Computed properties of Y2Sc4InGaN8 (Pm)

This crystal was derived from YSc2InN4 (R3m; itself made from ScN by substitution) by replacing 50% of the In by Ga in an ordered pattern.

We optimised the atoms and lattice with plane-wave PBEsol in VASP, keeping the symmetry. We then ran revPBE (Quantum ESPRESSO) on the result. For comparison we relaxed it with the machine-learned potential PET-OMAD-S+D3(BJ).

Computing times, on virtual CPUs of a shared server
Method | k-points | One run
PBEsol (VASP) | 8×5×3 | not given
revPBE (Quantum ESPRESSO) | 8×5×3 | 5.7 min on 6 CPUs
PET-OMAD-S+D3(BJ) | n/a | under 1 s on 1 CPU
One run is the wall time to compute the 16-atom cell from scratch, at fixed geometry with those k-points, plus any analysis of its bands, orbitals and charges, which differs between methods.

The crystal is monoclinic (Pm). Its primitive cell in extended XYZ format, in Å:
16
Lattice="1.6252 -2.8149 0 4.8764 2.8154 0.0013 1.6276 0.9397 10.415" pbc="T T T"
N 3.261 1.882 9.213
N 6.497 1.875 9.2
N 4.83 0.912 6.349
N 1.678 0.969 6.4
N 3.295 0.026 3.882
N 4.828 2.787 3.837
N 3.242 1.872 1.339
N 1.634 -0.933 1.352
Sc 3.253 0.002 0.088
Sc 4.875 2.815 0.097
Sc 4.868 0.934 2.657
Sc 1.639 0.946 2.638
Y 3.257 0.004 7.797
Y 4.874 2.814 7.774
Ga 3.247 1.875 5.16
In 1.628 -0.937 5.132

Property | Method and value
Band gap (eV) | PBEsol gives 0.57, revPBE gives 0.71
Formation energy (eV/atom) | PBEsol gives −1.460, PET-OMAD-S+D3(BJ) gives −1.595
Volume per atom (Å³) | PBEsol gives 11.91, PET-OMAD-S+D3(BJ) gives 11.59
Bulk modulus (GPa) | PET-OMAD-S+D3(BJ) gives 196

In PBEsol the gap is indirect; the valence edge is mainly N p; the conduction edge is mainly Sc d and Y d.

At 0 K, PET-OMAD-S+D3(BJ) finds no imaginary vibration in a supercell of 32 atoms. Its PBEsol energy of mixing from YSc2InN4 and YSc2GaN4 in the R3m structure is +9 meV/atom.